La2Zn3Cd (P-6m2)

This crystal was built from GdCd2 (P6/mmm) by replacing Gd by La, then replacing 75% of the Cd by Zn in an ordered pattern.

Method
The geometry is from r2SCAN (our DFT code, 500 eV cutoff) under symmetry constraints. Single-point runs followed with LDA+SOC (VASP). Values from the hybrid HSE06 (our DFT code) and PBEsol (our DFT code) follow a separate relaxation.

Computing times, on virtual CPUs of a shared AMD EPYC server
Method | k-points | One run
r2SCAN (our DFT code) | 9×9×6 | 58 s on 1 CPU
PBEsol (our DFT code) | 9×9×6 | 32 s on 1 CPU
LDA+SOC (VASP) | 9×9×6 | not given
rSCAN (VASP) | 9×9×6 | not given
HSE06 (our DFT code) | 7×7×5 | 77 s on 4 CPUs
One run is the wall time to compute the 6-atom cell from scratch, at fixed geometry with those k-points, plus any analysis of its bands, orbitals and charges, which differs between methods.

A machine-learned potential finds that this structure, once disturbed, distorts and gains at least 11 meV per atom. HSE06 tends to make a metal's bands too wide and its moments too large, so a GGA is often nearer to measurement. The density of states is a broadened average over interpolated bands, and can be 20% or more from the value at the Fermi level itself.

Structure
Hexagonal, P-6m2 (No. 187), with a = 4.727 Å, c = 7.410 Å
Zn 1c (1/3, 2/3, 0), 1d (1/3, 2/3, 1/2), 1e (2/3, 1/3, 0)
Cd 1f (2/3, 1/3, 1/2)
La 2g (0, 0, 0.239)

Properties
Property | Method and value
Formation energy (eV/atom) | r2SCAN gives −0.358, HSE06 gives −0.361, PBEsol gives −0.315
Volume per atom (Å³) | r2SCAN gives 23.90, HSE06 gives 24.24, PBEsol gives 22.54
Bulk modulus (GPa) | HSE06 gives 47, PBEsol gives 55
Density of states within 0.4 eV of E_F (states/eV per atom) | r2SCAN gives 0.85, HSE06 gives 0.71, PBEsol gives 0.80, LDA+SOC gives 0.92
Shear modulus (GPa) | HSE06 gives 22, PBEsol gives 26
Debye temperature from elasticity (K) | HSE06 gives 210, PBEsol gives 223

It has no band gap in r2SCAN. It has none in HSE06 either.

Stability
At 0 K, r2SCAN finds no imaginary vibration at the zone centre, though the machine-learned potential PET-OMat-S finds it unstable, with imaginary vibration in a supercell of 48 atoms (down to 45i cm⁻¹).